Relaxed structures: MgSn2ZnO4

In MgSn2ZnO4, every Mg atom was replaced by Cu, Ge or Hg. Each began in the structure of MgSn2ZnO4, and the atoms and the lattice relaxed within its symmetry.

MgSn2ZnO4 (P4/nmm), unstable to distortion according to a learned potential, relaxed in rVV10:
{"group": "P4/nmm", "origin": 2, "cell": {"a": 3.918, "c": 16.214}, "sites": [["Mg", "2c", 0.25, 0.25, 0.4334], ["O", "4f", 0.25, 0.75, 0.099], ["O", "4f", 0.25, 0.75, 0.4043], ["Sn", "2c", 0.25, 0.25, 0.1699], ["Sn", "2c", 0.25, 0.25, 0.6671], ["Zn", "2c", 0.25, 0.25, 0.9355]]}

CuSn2ZnO4 (P4/nmm), spin-polarized, unstable to distortion according to a learned potential, relaxed in rVV10:
{"group": "P4/nmm", "origin": 2, "cell": {"a": 3.888, "c": 16.348}, "sites": [["Cu", "2c", 0.25, 0.25, 0.4259], ["O", "4f", 0.25, 0.75, 0.0978], ["O", "4f", 0.25, 0.75, 0.4017], ["Sn", "2c", 0.25, 0.25, 0.1689], ["Sn", "2c", 0.25, 0.25, 0.6694], ["Zn", "2c", 0.25, 0.25, 0.9378]]}

HgSn2ZnO4 (P4/nmm), unstable to distortion according to a learned potential, relaxed in rVV10:
{"group": "P4/nmm", "origin": 2, "cell": {"a": 3.924, "c": 17.171}, "sites": [["Hg", "2c", 0.25, 0.25, 0.4499], ["O", "4f", 0.25, 0.75, 0.0931], ["O", "4f", 0.25, 0.75, 0.3729], ["Sn", "2c", 0.25, 0.25, 0.1603], ["Sn", "2c", 0.25, 0.25, 0.6848], ["Zn", "2c", 0.25, 0.25, 0.9392]]}
